Relaxed structures: Ga4Al3P7

The amount of Si in Ga4Al3P7 was varied, by putting it in place of one P atom (site 3 of 4) in cells of 28 and 14 atoms. In each cell the atoms and the lattice relaxed.

Ga4Al3P7 (I-4m2), relaxed in PBEsol (our DFT code):
{"group": "I-4m2", "cell": {"a": 3.858, "c": 38.139}, "sites": [["Al", "2a", 0, 0, 0], ["Al", "4e", 0, 0, 0.143], ["Ga", "4e", 0, 0, 0.2855], ["Ga", "4e", 0, 0, 0.4285], ["P", "2d", 0, 0.5, 0.75], ["P", "4f", 0, 0.5, 0.0358], ["P", "4f", 0, 0.5, 0.1788], ["P", "4f", 0, 0.5, 0.6072]]}

Ga4Al3P7 (I-4m2), relaxed in N12 (VASP):
{"group": "I-4m2", "cell": {"a": 3.827, "c": 37.834}, "sites": [["Al", "2a", 0, 0, 0], ["Al", "4e", 0, 0, 0.1428], ["Ga", "4e", 0, 0, 0.2858], ["Ga", "4e", 0, 0, 0.4286], ["P", "2d", 0, 0.5, 0.75], ["P", "4f", 0, 0.5, 0.0355], ["P", "4f", 0, 0.5, 0.1783], ["P", "4f", 0, 0.5, 0.6073]]}

Ga4Al3P7 (I-4m2), relaxed in r2SCAN+D4 (our DFT code):
{"group": "I-4m2", "cell": {"a": 3.852, "c": 38.083}, "sites": [["Al", "2a", 0, 0, 0], ["Al", "4e", 0, 0, 0.143], ["Ga", "4e", 0, 0, 0.2856], ["Ga", "4e", 0, 0, 0.4285], ["P", "2d", 0, 0.5, 0.75], ["P", "4f", 0, 0.5, 0.0357], ["P", "4f", 0, 0.5, 0.1787], ["P", "4f", 0, 0.5, 0.6072]]}

Ga4Al3P7 (I-4m2), relaxed in HISS (our DFT code):
{"group": "I-4m2", "cell": {"a": 3.849, "c": 38.077}, "sites": [["Al", "2a", 0, 0, 0], ["Al", "4e", 0, 0, 0.143], ["Ga", "4e", 0, 0, 0.2856], ["Ga", "4e", 0, 0, 0.4285], ["P", "2d", 0, 0.5, 0.75], ["P", "4f", 0, 0.5, 0.0358], ["P", "4f", 0, 0.5, 0.1788], ["P", "4f", 0, 0.5, 0.6072]]}

Ga4Al3P7 (I-4m2), relaxed in HSE06 (our DFT code):
{"group": "I-4m2", "cell": {"a": 3.871, "c": 38.25}, "sites": [["Al", "2a", 0, 0, 0], ["Al", "4e", 0, 0, 0.1429], ["Ga", "4e", 0, 0, 0.2857], ["Ga", "4e", 0, 0, 0.4285], ["P", "2d", 0, 0.5, 0.75], ["P", "4f", 0, 0.5, 0.0356], ["P", "4f", 0, 0.5, 0.1785], ["P", "4f", 0, 0.5, 0.6073]]}

Si substituting for P (site 3 of 4) in Ga4Al3P7 (I-4m2), 7.14% Si, relaxed in r2SCAN (our DFT code):
28
Lattice="-3.8512 3.853 0 -3.8512 -3.853 0 1.9256 1.9265 19.4001" pbc="T T T"
Al -3.851 -0.007 0.031
Al -0.001 0.007 0.031
P -5.777 0 1.401
P -1.926 0 1.404
Ga -5.775 1.925 2.773
Ga -1.928 1.928 2.773
P -3.851 -1.927 4.143
P -3.851 1.927 4.146
Al -3.847 -0.001 5.514
Al -0.004 0.001 5.514
P -5.777 0 6.877
P -1.926 0 6.899
Ga -5.777 1.915 8.26
Ga -1.926 1.938 8.26
P -3.851 -1.927 9.635
P -3.851 1.927 9.635
Ga -3.859 0 11.013
Ga -3.843 3.853 11.013
P -1.926 0 12.447
Si -1.926 3.853 12.461
Al -1.926 -1.899 13.928
Al -1.926 1.899 13.928
P -3.851 1.927 15.31
P 0 1.927 15.31
Ga -3.868 0 16.687
Ga -3.835 3.853 16.687
P -1.926 0 18.046
P -1.926 3.853 18.074

Si substituting for P (site 3 of 4) in Ga4Al3P7 (I-4m2), 7.14% Si, relaxed in PBEsol (our DFT code):
28
Lattice="-3.8411 3.843 0 -3.8411 -3.8429 0 1.9205 1.9215 19.3752" pbc="T T T"
Al -3.842 -3.835 0.031
Al -3.84 -0.008 0.031
P -5.762 0 1.401
P -1.921 0 1.405
Ga -5.759 1.919 2.769
Ga -1.923 1.924 2.769
P -3.841 -1.921 4.135
P -3.841 1.921 4.14
Al -3.835 -0.001 5.508
Al -0.006 0.001 5.508
P -5.762 0 6.871
P -1.921 0 6.897
Ga -5.761 1.908 8.251
Ga -1.921 1.935 8.251
P -3.841 -1.921 9.624
P -3.841 1.921 9.624
Ga -3.848 0 10.999
Ga -3.835 3.843 10.999
P -1.921 0 12.426
Si -1.921 3.843 12.443
Al -1.921 -1.892 13.908
Al -1.92 1.892 13.908
P -3.841 1.921 15.291
P 0 1.921 15.292
Ga -3.86 0 16.665
Ga -3.823 3.843 16.665
P -1.921 0 18.017
P -1.921 3.843 18.051

Si substituting for P (site 3 of 4) in Ga4Al3P7 (I-4m2), 7.14% Si, relaxed in N12 (VASP):
28
Lattice="-3.8118 3.8139 0 -3.8116 -3.8136 0 1.9058 1.9068 19.2101" pbc="T T T"
Al -3.811 -0.006 0.029
Al -0.001 0.006 0.029
P -5.718 0 1.378
P -1.906 0 1.381
Ga -5.716 1.905 2.744
Ga -1.908 1.909 2.744
P -3.812 -1.907 4.106
P -3.812 1.907 4.109
Al -3.807 -0.001 5.457
Al -0.005 0.001 5.457
P -5.718 0 6.798
P -1.906 0 6.819
Ga -5.717 1.896 8.174
Ga -1.906 1.918 8.174
P -3.812 -1.907 9.542
P -3.812 1.907 9.542
Ga -3.82 0 10.914
Ga -3.803 3.814 10.914
P -1.906 0 12.338
Si -1.906 3.814 12.36
Al -1.906 -1.874 13.795
Al -1.906 1.874 13.795
P -3.812 1.907 15.153
P 0 1.907 15.153
Ga -3.827 0 16.524
Ga -3.796 3.814 16.524
P -1.906 0 17.876
P -1.906 3.814 17.903

Si substituting for P (site 3 of 4) in Ga4Al3P7 (I-4m2), 7.14% Si, relaxed in r2SCAN+D4 (our DFT code):
28
Lattice="-3.8369 3.8387 0 -3.8369 -3.8387 0 1.9185 1.9194 19.338" pbc="T T T"
Al -3.836 -0.007 0.031
Al -0.001 0.007 0.031
P -5.755 0 1.397
P -1.918 0 1.4
Ga -5.753 1.917 2.764
Ga -1.921 1.921 2.764
P -3.837 -1.919 4.129
P -3.837 1.919 4.133
Al -3.832 -0.001 5.497
Al -0.005 0.001 5.497
P -5.755 0 6.855
P -1.918 0 6.878
Ga -5.755 1.907 8.234
Ga -1.919 1.931 8.234
P -3.837 -1.919 9.604
P -3.837 1.919 9.604
Ga -3.844 0 10.978
Ga -3.83 3.839 10.978
P -1.918 0 12.406
Si -1.918 3.839 12.42
Al -1.919 -1.891 13.883
Al -1.918 1.891 13.883
P -3.837 1.919 15.261
P 0 1.919 15.261
Ga -3.854 0 16.634
Ga -3.82 3.838 16.634
P -1.918 0 17.987
P -1.918 3.839 18.017

Si substituting for P (site 3 of 4) in Ga4Al3P7 (I-4m2), 7.14% Si, relaxed in HSE06 (our DFT code):
28
Lattice="-3.8673 3.8575 0 -3.8672 -3.8575 0 1.9336 1.9288 19.3711" pbc="T T T"
Al -3.867 -0.006 0.03
Al -0.001 0.007 0.03
P -5.801 0 1.394
P -1.934 0 1.397
Ga -5.799 1.927 2.77
Ga -1.936 1.93 2.77
P -3.867 -1.929 4.139
P -3.867 1.929 4.142
Al -3.862 -0.001 5.51
Al -0.005 0.001 5.51
P -5.801 0 6.863
P -1.934 0 6.885
Ga -5.801 1.917 8.252
Ga -1.934 1.941 8.252
P -3.867 -1.929 9.622
P -3.867 1.929 9.622
Ga -3.871 0 11.009
Ga -3.864 3.858 11.009
P -1.934 0 12.428
Si -1.934 3.858 12.433
Al -1.934 -1.899 13.907
Al -1.934 1.9 13.907
P -3.867 1.929 15.279
P 0 1.929 15.279
Ga -3.883 0 16.661
Ga -3.852 3.857 16.661
P -1.934 0 18.019
P -1.934 3.858 18.046

Si substituting for P (site 3 of 4) in Ga4Al3P7 (I-4m2), 14.3% Si, spin-polarized, relaxed in r2SCAN (our DFT code):
14
Lattice="0 -3.8246 0 -3.8632 0 0 1.9316 -1.9123 -19.6194" pbc="T T T"
Al -1.932 -1.912 -19.549
P 0 -1.912 -18.186
Ga 0 -3.825 -16.803
P -1.932 -3.825 -15.441
Al -1.932 -1.912 -14.056
P 0 -1.912 -12.695
Ga 0 -3.825 -11.31
P -1.932 -3.825 -9.95
Ga -1.932 -1.912 -8.562
Si 0 -1.912 -7.103
Al 0 -3.825 -5.435
P -1.932 -3.825 -4.067
Ga -1.932 -1.912 -2.675
P 0 -1.912 -1.313

Si substituting for P (site 3 of 4) in Ga4Al3P7 (I-4m2), 14.3% Si, spin-polarized, relaxed in PBEsol (our DFT code):
14
Lattice="0 -3.8135 0 -3.8542 0 0 1.9271 -1.9068 -19.5917" pbc="T T T"
Al -1.927 -1.907 -19.522
P 0 -1.907 -18.158
Ga 0 -3.814 -16.779
P -1.927 -3.814 -15.42
Al -1.927 -1.907 -14.034
P 0 -1.907 -12.671
Ga 0 -3.814 -11.291
P -1.927 -3.814 -9.935
Ga -1.927 -1.907 -8.549
Si 0 -1.907 -7.096
Al 0 -3.814 -5.432
P -1.927 -3.814 -4.062
Ga -1.927 -1.907 -2.673
P 0 -1.907 -1.314

Si substituting for P (site 3 of 4) in Ga4Al3P7 (I-4m2), 14.3% Si, spin-polarized, relaxed in N12 (VASP):
14
Lattice="0 -3.7896 0 -3.8206 0 0 1.9103 -1.8948 -19.4143" pbc="T T T"
Al -1.91 -1.895 -19.352
P 0 -1.895 -18.007
Ga 0 -3.79 -16.633
P -1.91 -3.79 -15.275
Al -1.91 -1.895 -13.913
P 0 -1.895 -12.571
Ga 0 -3.79 -11.195
P -1.91 -3.79 -9.84
Ga -1.91 -1.895 -8.462
Si 0 -1.895 -6.994
Al 0 -3.79 -5.38
P -1.91 -3.79 -4.035
Ga -1.91 -1.895 -2.655
P 0 -1.895 -1.296

Si substituting for P (site 3 of 4) in Ga4Al3P7 (I-4m2), 14.3% Si, spin-polarized, relaxed in r2SCAN+D4 (our DFT code):
14
Lattice="0 -3.8087 0 -3.8496 0 0 1.9248 -1.9044 -19.5606" pbc="T T T"
Al -1.925 -1.904 -19.489
P 0 -1.904 -18.131
Ga 0 -3.809 -16.752
P -1.925 -3.809 -15.394
Al -1.925 -1.904 -14.013
P 0 -1.904 -12.657
Ga 0 -3.809 -11.277
P -1.925 -3.809 -9.922
Ga -1.925 -1.904 -8.537
Si 0 -1.904 -7.085
Al 0 -3.809 -5.418
P -1.925 -3.809 -4.055
Ga -1.925 -1.904 -2.666
P 0 -1.904 -1.308

Si substituting for P (site 3 of 4) in Ga4Al3P7 (I-4m2), 14.3% Si, spin-polarized, relaxed in HISS (our DFT code):
14
Lattice="0 -3.8116 0 -3.8392 0 0 1.9196 -1.9058 -19.6008" pbc="T T T"
Al -1.92 -1.906 -19.527
P 0 -1.906 -18.164
Ga 0 -3.812 -16.789
P -1.92 -3.812 -15.431
Al -1.92 -1.906 -14.051
P 0 -1.906 -12.689
Ga 0 -3.812 -11.313
P -1.92 -3.812 -9.952
Ga -1.92 -1.906 -8.58
Si 0 -1.906 -7.087
Al 0 -3.812 -5.411
P -1.92 -3.812 -4.043
Ga -1.92 -1.906 -2.663
P 0 -1.906 -1.305

Si substituting for P (site 3 of 4) in Ga4Al3P7 (I-4m2), 14.3% Si, spin-polarized, relaxed in HSE06 (our DFT code):
14
Lattice="0 -3.8324 0 -3.8597 0 0 1.9299 -1.9162 -19.6801" pbc="T T T"
Al -1.93 -1.916 -19.608
P 0 -1.916 -18.243
Ga 0 -3.832 -16.859
P -1.93 -3.832 -15.49
Al -1.93 -1.916 -14.109
P 0 -1.916 -12.745
Ga 0 -3.832 -11.359
P -1.93 -3.832 -9.988
Ga -1.93 -1.916 -8.604
Si 0 -1.916 -7.108
Al 0 -3.832 -5.438
P -1.93 -3.832 -4.069
Ga -1.93 -1.916 -2.676
P 0 -1.916 -1.307
